Relaxed structures: CrSi2

Films of CrSi2 with (0001) faces were cut to different thicknesses. Each has the bulk's composition, and bare surfaces. The in-plane lattice was held at the bulk's, and all atoms relaxed.

CrSi2 (P6222), relaxed in PBE (GPAW):
{"group": "P6_222", "cell": {"a": 4.413, "c": 6.372}, "sites": [["Cr", "3d", 0, 0.5, "1/6"], ["Si", "6j", 0.1662, 0.3324, 0.5]]}

The (0001) surface of CrSi2 (P6222), 4.2 Å film, relaxed in PBE (GPAW) (doubtful):
6
Lattice="4.4132 0 0 -2.2066 3.8219 0 0 0 15.1202" pbc="T T F"
Si 0.024 1.288 6.435
Si 2.183 2.534 6.435
Cr 2.207 0 6.61
Cr 1.103 1.911 8.51
Si 3.286 0.623 8.686
Si -1.08 3.199 8.686

The (0001) surface of CrSi2 (P6222), 6.4 Å film, relaxed in PBE (GPAW) (doubtful):
9
Lattice="4.4132 0 0 -2.2066 3.8219 0 0 0 17.2405" pbc="T T F"
Si 0.027 1.303 6.439
Si 2.18 2.519 6.439
Cr 2.207 0 6.663
Si 3.345 0.617 8.62
Cr 1.103 1.911 8.62
Si -1.138 3.205 8.62
Cr -1.103 1.911 10.578
Si 1.115 0.674 10.801
Si 1.092 3.148 10.801

The (0001) surface of CrSi2 (P6222), 8.5 Å film, relaxed in PBE (GPAW) (doubtful):
12
Lattice="4.4132 0 0 -2.2066 3.8219 0 0 0 19.3607" pbc="T T F"
Si 0.035 1.303 6.44
Si 2.172 2.519 6.44
Cr 2.207 0 6.668
Si 3.339 0.638 8.615
Cr 1.103 1.911 8.647
Si -1.132 3.184 8.615
Si 1.075 0.638 10.746
Cr -1.103 1.911 10.714
Si 1.132 3.184 10.746
Cr 2.207 0 12.693
Si -0.035 1.303 12.921
Si 2.242 2.519 12.921

The (0001) surface of CrSi2 (P6222), 10.6 Å film, relaxed in PBE (GPAW) (doubtful):
15
Lattice="4.4132 0 0 -2.2066 3.8219 0 0 0 21.481" pbc="T T F"
Si 0.036 1.303 6.44
Si 2.17 2.519 6.44
Cr 2.207 0 6.666
Si 3.344 0.645 8.611
Cr 1.103 1.911 8.648
Si -1.137 3.177 8.611
Si 1.099 0.634 10.74
Cr -1.103 1.911 10.74
Si 1.108 3.187 10.74
Cr 2.207 0 12.833
Si -0.024 1.249 12.87
Si 2.231 2.573 12.87
Cr 1.103 1.911 14.815
Si 3.267 0.62 15.041
Si -1.06 3.202 15.041
